Tetragonal Rh2Zn from first principles

The starting structure is a calculated one from the Alexandria database (agm003158359).

Method
r2SCAN: meta-GGA DFT (VASP), gave the structure
HSE06: hybrid DFT (VASP), at the r2SCAN geometry
PBEsol: plane-wave DFT (GPAW), relaxed for itself
PET-OMAD-S: machine-learned potential, relaxed for itself

Computing times, on virtual CPUs of a shared Intel Xeon server
Method | k-points | One run
r2SCAN (VASP) | 15×15×15 | not given
r2SCAN (GPAW) | 15×15×15 | 4.2 min on 8 CPUs
PBEsol (GPAW) | 15×15×15 | 3.7 min on 2 CPUs
v2-sregTM (VASP) | 15×15×15 | not given
r2SCAN+rVV10 (VASP) | 15×15×15 | not given
HSE06 (VASP) | 14×14×14 | not given
PET-OMAD-S | n/a | under 1 s on 1 CPU
PBEsol+DMFT (w2dynamics) | 20×20×20 | not given
One run is the wall time to compute the 3-atom cell from scratch, at fixed geometry with those k-points, plus any analysis of its bands, orbitals and charges, which differs between methods. HSE06 (VASP) takes its exact exchange from every second k-point along each axis. DMFT's k-points and times are for primitive cells, which can have fewer atoms, and one run covers its bands and all the iterations of its loop.

The Fermi velocity is from interpolated bands, which at times puts it 10 to 20% too low. HSE06 tends to make a metal's bands too wide and its moments too large, so a GGA is often nearer to measurement. The density of states is a broadened average over interpolated bands, and can be 20% or more from the value at the Fermi level itself.

Structure
data_Rh2Zn
_symmetry_space_group_name_H-M 'I4/mmm'
_symmetry_Int_Tables_number 139
_cell_length_a 2.732
_cell_length_b 2.732
_cell_length_c 10.976
_cell_angle_alpha 90
_cell_angle_beta 90
_cell_angle_gamma 90
loop_
_atom_site_label
_atom_site_fract_x
_atom_site_fract_y
_atom_site_fract_z
Zn1 0 0 0
Rh1 0 0 0.3327

Stability
At 0 K, PBEsol finds no imaginary vibration at the zone centre.

Properties
Property | r2SCAN | HSE06 | PBEsol | PET-OMAD-S
Formation energy (eV/atom) | −0.199 | n/a | −0.176 | −0.177
Volume per atom (Å³) | 13.65 | n/a | 13.49 | 13.35
Bulk modulus (GPa) | n/a | n/a | n/a | 205
Density of states at E_F (states/eV per atom) | 1.19 | 0.64 | 1.24 | n/a
Highest phonon at Γ (cm⁻¹) | n/a | n/a | 226 | 228
Mean Fermi velocity (10⁵ m/s) | 3.0 | 4.8 | 2.9 | n/a

It has no band gap in r2SCAN, and the states at the Fermi level are mainly Rh d. It has none in HSE06 either. Dynamical mean-field theory (PBEsol+DMFT in w2dynamics; U = 4.5 eV and J = 0.67 eV on Rh d) describes the paramagnet at 600 K. Such results depend on U and J. The paramagnet is a Fermi liquid. It has a mass enhancement of 1.3 and no large unscreened d moment.